Crystal record: Ba4CaBi2O2 (P4/mmm)

This crystal was modelled from Ba5Bi2O2 (P4/mmm) by replacing 20% of the Ba by Ca in an ordered pattern.

Structure relaxed by HSE06 in our DFT code. Relaxed separately: r2SCAN (our DFT code), the hybrid HISS+SOC (our DFT code) and the machine-learned potential MACE-MPA-0.

Computing times, on virtual CPUs of a shared AMD EPYC server
Method | k-points | One run
HSE06 (our DFT code) | 5×5×3 | 67 s on 2 CPUs
r2SCAN (our DFT code) | 5×5×3 | 37 s on 1 CPU
r2SCAN+D3(BJ) (GPAW) | 5×5×3 | not given
MS1 (VASP) | 5×5×3 | not given
HISS+SOC (our DFT code) | 3×3×2 | 89 s on 4 CPUs
MACE-MPA-0 | n/a | under 1 s on 1 CPU
One run is the wall time to compute the 9-atom cell from scratch, at fixed geometry with those k-points, plus any analysis of its bands, orbitals and charges, which differs between methods. Semilocal runs correct the energies, forces and stresses of HISS+SOC (our DFT code) for a coarse k-mesh, and a single run's time leaves them out.

HISS is a doubly range-separated hybrid on PBE, with exact exchange only at middle range.

data_Ba4CaBi2O2
_symmetry_space_group_name_H-M 'P4/mmm'
_symmetry_Int_Tables_number 123
_cell_length_a 5.345
_cell_length_b 5.345
_cell_length_c 10.25
_cell_angle_alpha 90
_cell_angle_beta 90
_cell_angle_gamma 90
loop_
_atom_site_label
_atom_site_fract_x
_atom_site_fract_y
_atom_site_fract_z
O1 0 0 0.2167
Ca1 0 0 0
Ba1 0 0.5 0.2688
Bi1 0.5 0.5 0
Bi2 0.5 0.5 0.5

At 0 K, HSE06 finds no imaginary vibration at the zone centre, though HISS+SOC finds a vibration that is very soft or unstable. Its HSE06 energy of mixing from Ba5Bi2O2 and Ca5Bi2O2 in the P4/mmm structure is −16 meV/atom.

Property | HSE06 | r2SCAN | HISS+SOC | MACE-MPA-0
Band gap (eV) | 0.59 | 0.43 | 0.16 | n/a
Formation energy (eV/atom) | −1.811 | −1.933 | n/a | −1.727
Volume per atom (Å³) | 32.54 | 32.70 | 32.35 | 33.87
Bulk modulus (GPa) | n/a | n/a | 41 | 36
Harmonic-mean electron mass (m_e) | n/a | 0.144 | n/a | n/a
Harmonic-mean hole mass (m_e) | n/a | 0.14 | n/a | n/a

In HSE06 the gap is direct.